Relaxed structures: In3Al3N4As2

In In3Al3N4As2, every As atom was replaced by P or Sb. Each began in the structure of In3Al3N4As2, and the atoms and the lattice relaxed within its symmetry.

In3Al3N4As2 (P3m1), relaxed in LDA (VASP):
{"group": "P3m1", "cell": {"a": 3.577, "c": 17.677}, "sites": [["Al", "1a", 0, 0, 0.1669], ["Al", "1a", 0, 0, 0.8747], ["Al", "1c", "2/3", "1/3", 0.676], ["As", "1a", 0, 0, 0.6147], ["As", "1c", "2/3", "1/3", 0.8122], ["In", "1a", 0, 0, 0.4667], ["In", "1c", "2/3", "1/3", 0.0185], ["In", "1c", "2/3", "1/3", 0.3079], ["N", "1a", 0, 0, 0.2719], ["N", "1a", 0, 0, 0.9799], ["N", "1c", "2/3", "1/3", 0.1407], ["N", "1c", "2/3", "1/3", 0.4298]]}

In3Al3N4P2 (P3m1), relaxed in r2SCAN (VASP):
{"group": "P3m1", "cell": {"a": 3.578, "c": 17.456}, "sites": [["Al", "1a", 0, 0, 0.1662], ["Al", "1a", 0, 0, 0.8655], ["Al", "1c", "2/3", "1/3", 0.6757], ["In", "1a", 0, 0, 0.4762], ["In", "1c", "2/3", "1/3", 0.0132], ["In", "1c", "2/3", "1/3", 0.3115], ["N", "1a", 0, 0, 0.2725], ["N", "1a", 0, 0, 0.973], ["N", "1c", "2/3", "1/3", 0.1383], ["N", "1c", "2/3", "1/3", 0.4355], ["P", "1a", 0, 0, 0.6219], ["P", "1c", "2/3", "1/3", 0.8104]]}

In3Al3N4P2 (P3m1), relaxed in PBEsol (GPAW):
{"group": "P3m1", "cell": {"a": 3.564, "c": 17.484}, "sites": [["Al", "1a", 0, 0, 0.166], ["Al", "1a", 0, 0, 0.8666], ["Al", "1c", "2/3", "1/3", 0.6755], ["In", "1a", 0, 0, 0.4749], ["In", "1c", "2/3", "1/3", 0.0143], ["In", "1c", "2/3", "1/3", 0.3115], ["N", "1a", 0, 0, 0.2731], ["N", "1a", 0, 0, 0.9745], ["N", "1c", "2/3", "1/3", 0.1386], ["N", "1c", "2/3", "1/3", 0.435], ["P", "1a", 0, 0, 0.62], ["P", "1c", "2/3", "1/3", 0.81]]}

In3Al3N4P2 (P3m1), relaxed in LDA (VASP):
{"group": "P3m1", "cell": {"a": 3.538, "c": 17.375}, "sites": [["Al", "1a", 0, 0, 0.1661], ["Al", "1a", 0, 0, 0.8667], ["Al", "1c", "2/3", "1/3", 0.6755], ["In", "1a", 0, 0, 0.475], ["In", "1c", "2/3", "1/3", 0.0143], ["In", "1c", "2/3", "1/3", 0.3116], ["N", "1a", 0, 0, 0.2729], ["N", "1a", 0, 0, 0.9743], ["N", "1c", "2/3", "1/3", 0.1387], ["N", "1c", "2/3", "1/3", 0.4349], ["P", "1a", 0, 0, 0.6199], ["P", "1c", "2/3", "1/3", 0.81]]}

In3Al3N4Sb2 (P3m1), unstable to distortion according to a learned potential, relaxed in r2SCAN (VASP):
{"group": "P3m1", "cell": {"a": 3.423, "c": 21.515}, "sites": [["Al", "1a", 0, 0, 0.1714], ["Al", "1a", 0, 0, 0.9206], ["Al", "1c", "2/3", "1/3", 0.688], ["In", "1a", 0, 0, 0.4335], ["In", "1c", "2/3", "1/3", 0.0451], ["In", "1c", "2/3", "1/3", 0.2951], ["N", "1a", 0, 0, 0.006], ["N", "1a", 0, 0, 0.2572], ["N", "1c", "2/3", "1/3", 0.1458], ["N", "1c", "2/3", "1/3", 0.3945], ["Sb", "1a", 0, 0, 0.5675], ["Sb", "1c", "2/3", "1/3", 0.8351]]}

In3Al3N4Sb2 (P3m1), unstable to distortion according to a learned potential, relaxed in PBEsol (GPAW):
{"group": "P3m1", "cell": {"a": 3.386, "c": 21.421}, "sites": [["Al", "1a", 0, 0, 0.1716], ["Al", "1a", 0, 0, 0.9191], ["Al", "1c", "2/3", "1/3", 0.6877], ["In", "1a", 0, 0, 0.4357], ["In", "1c", "2/3", "1/3", 0.0451], ["In", "1c", "2/3", "1/3", 0.2969], ["N", "1a", 0, 0, 0.0056], ["N", "1a", 0, 0, 0.2584], ["N", "1c", "2/3", "1/3", 0.1458], ["N", "1c", "2/3", "1/3", 0.3963], ["Sb", "1a", 0, 0, 0.5697], ["Sb", "1c", "2/3", "1/3", 0.8281]]}

In3Al3N4Sb2 (P3m1), unstable to distortion according to a learned potential, relaxed in LDA (VASP):
{"group": "P3m1", "cell": {"a": 3.364, "c": 21.312}, "sites": [["Al", "1a", 0, 0, 0.1717], ["Al", "1a", 0, 0, 0.9195], ["Al", "1c", "2/3", "1/3", 0.6884], ["In", "1a", 0, 0, 0.4354], ["In", "1c", "2/3", "1/3", 0.0454], ["In", "1c", "2/3", "1/3", 0.2967], ["N", "1a", 0, 0, 0.0058], ["N", "1a", 0, 0, 0.2581], ["N", "1c", "2/3", "1/3", 0.146], ["N", "1c", "2/3", "1/3", 0.3959], ["Sb", "1a", 0, 0, 0.5691], ["Sb", "1c", "2/3", "1/3", 0.8282]]}

In3Al3N4P2 (P3m1), held on the lattice of In3Al3N4As2, relaxed in r2SCAN (VASP):
{"group": "P3m1", "cell": {"a": 3.622, "c": 17.73}, "sites": [["Al", "1a", 0, 0, 0.1666], ["Al", "1a", 0, 0, 0.8656], ["Al", "1c", "2/3", "1/3", 0.6758], ["In", "1a", 0, 0, 0.476], ["In", "1c", "2/3", "1/3", 0.0132], ["In", "1c", "2/3", "1/3", 0.3115], ["N", "1a", 0, 0, 0.2723], ["N", "1a", 0, 0, 0.9726], ["N", "1c", "2/3", "1/3", 0.1379], ["N", "1c", "2/3", "1/3", 0.4351], ["P", "1a", 0, 0, 0.6225], ["P", "1c", "2/3", "1/3", 0.8109]]}

In3Al3N4P2 (P3m1), held on the lattice of In3Al3N4As2, relaxed in PBEsol (GPAW):
{"group": "P3m1", "cell": {"a": 3.603, "c": 17.805}, "sites": [["Al", "1a", 0, 0, 0.1666], ["Al", "1a", 0, 0, 0.867], ["Al", "1c", "2/3", "1/3", 0.6757], ["In", "1a", 0, 0, 0.4747], ["In", "1c", "2/3", "1/3", 0.0145], ["In", "1c", "2/3", "1/3", 0.3116], ["N", "1a", 0, 0, 0.2727], ["N", "1a", 0, 0, 0.974], ["N", "1c", "2/3", "1/3", 0.1381], ["N", "1c", "2/3", "1/3", 0.4345], ["P", "1a", 0, 0, 0.6204], ["P", "1c", "2/3", "1/3", 0.8103]]}

In3Al3N4P2 (P3m1), held on the lattice of In3Al3N4As2, relaxed in LDA (VASP):
{"group": "P3m1", "cell": {"a": 3.577, "c": 17.68}, "sites": [["Al", "1a", 0, 0, 0.1666], ["Al", "1a", 0, 0, 0.8671], ["Al", "1c", "2/3", "1/3", 0.6757], ["In", "1a", 0, 0, 0.4747], ["In", "1c", "2/3", "1/3", 0.0145], ["In", "1c", "2/3", "1/3", 0.3116], ["N", "1a", 0, 0, 0.2726], ["N", "1a", 0, 0, 0.9738], ["N", "1c", "2/3", "1/3", 0.1382], ["N", "1c", "2/3", "1/3", 0.4345], ["P", "1a", 0, 0, 0.6203], ["P", "1c", "2/3", "1/3", 0.8103]]}
